HfSn3Zr4N2 (Fmmm)

This crystal was built from Hf2Zr2N (P4/mmm) by replacing 75% of the Hf by Ti in an ordered pattern, then replacing Ti by Sn.

How was it computed?
r2SCAN: meta-GGA DFT (our DFT code), gave the structure
PBEsol: plane-wave DFT (our DFT code), relaxed for itself
MACE-MPA-0: machine-learned potential, relaxed for itself
MS-B86bl: meta-GGA DFT (VASP), relaxed for itself

Computing times, on virtual CPUs of a shared AMD EPYC server
Method | k-points | One run
r2SCAN (our DFT code) | 7×7×7 | 90 s on 1 CPU
PBEsol (our DFT code) | 7×7×7 | 51 s on 1 CPU
MS-B86bl (VASP) | 7×7×7 | not given
r2SCAN+SOC (our DFT code) | 7×7×7 | 99 s on 4 CPUs
HSE03 (our DFT code) | 7×7×7 | 53 s on 12 CPUs
MACE-MPA-0 | n/a | under 1 s on 1 CPU
One run is the wall time to compute the 10-atom cell from scratch, at fixed geometry with those k-points, plus any analysis of its bands, orbitals and charges, which differs between methods.

The cell's proportions changed by 28% as it relaxed. MS-B86bl is a meta-GGA “made simple”, meant for molecules on metals. The density of states is a broadened average over interpolated bands, and can be 20% or more from the value at the Fermi level itself.

What does the calculation predict?
Property | r2SCAN | PBEsol | MACE-MPA-0 | MS-B86bl
Formation energy (eV/atom) | −0.433 | −0.476 | −0.336 | −0.389
Volume per atom (Å³) | 19.47 | 18.94 | 20.04 | 19.40
Bulk modulus (GPa) | n/a | 116 | 90 | n/a
Density of states at E_F (states/eV per atom) | 0.66 | 0.69 | n/a | 0.69
Shear modulus (GPa) | n/a | 53 | 37 | n/a
Debye temperature from elasticity (K) | n/a | 318 | 268 | n/a
Highest phonon at Γ (cm⁻¹) | 566 | 568 | 653 | n/a

It has no band gap in r2SCAN, and the states at the Fermi level are mainly Zr d. It has none in HSE03 either.

What is known of its stability?
At 0 K, r2SCAN finds it unstable, with imaginary vibration at the zone centre (down to 56i cm⁻¹).

Where are the atoms?
The crystal is orthorhombic (Fmmm). Its primitive cell in fractional coordinates:
a, b, c = 6.726, 6.726, 6.212 Å; α, β, γ = 118.25°, 118.25°, 97.22°
N 0.2651 0.2651 0.5
N 0.7349 0.7349 0.5
Zr 0 0 0
Zr 0.5 0.5 0
Zr 0 0.5 0
Zr 0.5 0 0
Sn 0.5 0 0.5
Sn 0 0.5 0.5
Sn 0 0 0.5
Hf 0.5 0.5 0.5